Relaxed structures: Cu2InBSe4

The Cu and In atoms of Cu2InBSe4 were arranged in different patterns on the sites that they share. All patterns used one cell of 16 atoms with 6 of these sites, and the atoms and the lattice relaxed.

Cu2InBSe4 (C2), relaxed in r2SCAN (VASP):
{"group": "C2", "cell": {"a": 7.799, "b": 10.833, "c": 5.515, "beta": 134.98}, "sites": [["B", "2b", 0, 0.75, 0.5], ["Cu", "2a", 0, 0.0001, 0], ["Cu", "2b", 0, 0.25, 0.5], ["In", "2a", 0, 0.5, 0], ["Se", "4c", 0.2058, 0.8578, 0.9443], ["Se", "4c", 0.2384, 0.6422, 0.5325]]}

Cu2InBSe4 (started in C2), relaxed in PBEsol (VASP) (doubtful: it relaxed to a cell whose proportions differ from the given one's by over 8%):
{"group": "I-4", "cell": {"a": 5.465, "c": 10.815}, "sites": [["B", "2c", 0, 0.5, 0.25], ["Cu", "2a", 0, 0, 0], ["Cu", "2d", 0, 0.5, 0.75], ["In", "2b", 0, 0, 0.5], ["Se", "8g", 0.2056, 0.7415, 0.1427]]}

Cu2InBSe4 (Fmm2), relaxed in r2SCAN (VASP):
{"group": "Fmm2", "cell": {"a": 7.818, "b": 7.818, "c": 10.684}, "sites": [["B", "4a", 0, 0, 0.75], ["Cu", "8b", 0.25, 0.25, 0.5], ["In", "4a", 0, 0, 0.2501], ["Se", "8c", 0, 0.2074, 0.8736], ["Se", "8d", 0.2075, 0, 0.6264]]}

Cu2InBSe4 (started in Fmm2), relaxed in PBEsol (VASP) (doubtful: it relaxed to a cell whose proportions differ from the given one's by over 8%):
{"group": "I-42m", "cell": {"a": 5.516, "c": 10.534}, "sites": [["B", "2a", 0, 0, 0], ["Cu", "4d", 0, 0.5, 0.25], ["In", "2b", 0, 0, 0.5], ["Se", "8i", 0.2064, 0.2064, 0.8748]]}

Cu2InBSe4 (Aem2), relaxed in PBEsol (VASP) (doubtful: it relaxed to a cell whose proportions differ from the given one's by over 8%):
{"group": "Aem2", "cell": {"a": 7.755, "b": 7.743, "c": 10.791}, "sites": [["B", "4c", 0.2364, 0.25, 0.2511], ["Cu", "4a", 0, 0, 0.4913], ["Cu", "4c", 0.2301, 0.25, 0.7492], ["In", "4b", 0.5, 0, 0.0094], ["Se", "4c", 0.0313, 0.25, 0.3688], ["Se", "4c", 0.4785, 0.25, 0.3453], ["Se", "8d", 0.2253, 0.0267, 0.1425]]}
